Relaxed structures: C3Te8

In C3Te8 at 1 GPa, every Te atom was replaced by O or Se. Each began in the structure of C3Te8, and the atoms and the lattice relaxed at 1 GPa within its symmetry.

C3Te8 (P-1), at 1 GPa, relaxed in HSE06+D3 (VASP):
{"group": "P-1", "cell": {"a": 4.645, "b": 10.501, "c": 13.166, "alpha": 104.82, "beta": 93.56, "gamma": 92.55}, "sites": [["C", "2i", 0.2523, 0.1256, 0.2185], ["C", "2i", 0.294, 0.1908, 0.3207], ["C", "2i", 0.3562, 0.0437, 0.6912], ["Te", "2i", 0.0396, 0.8138, 0.8889], ["Te", "2i", 0.0916, 0.3648, 0.3941], ["Te", "2i", 0.1086, 0.1834, 0.6545], ["Te", "2i", 0.1387, 0.5833, 0.1644], ["Te", "2i", 0.3176, 0.3483, 0.0358], ["Te", "2i", 0.4339, 0.5632, 0.3478], ["Te", "2i", 0.4425, 0.8818, 0.5762], ["Te", "2i", 0.4452, 0.9474, 0.1643]]}

C3Se8 (P-1), at 1 GPa, relaxed in HSE06+D3 (VASP):
{"group": "P-1", "cell": {"a": 4.49, "b": 9.521, "c": 12.31, "alpha": 102.19, "beta": 96.47, "gamma": 92.76}, "sites": [["C", "2i", 0.2803, 0.138, 0.2089], ["C", "2i", 0.3144, 0.2048, 0.3179], ["C", "2i", 0.3539, 0.0337, 0.6878], ["Se", "2i", 0.0359, 0.1918, 0.0898], ["Se", "2i", 0.1224, 0.3699, 0.3846], ["Se", "2i", 0.1264, 0.1717, 0.6519], ["Se", "2i", 0.143, 0.5817, 0.174], ["Se", "2i", 0.3249, 0.385, 0.058], ["Se", "2i", 0.4071, 0.5628, 0.3451], ["Se", "2i", 0.4414, 0.8773, 0.5817], ["Se", "2i", 0.4727, 0.9672, 0.1686]]}
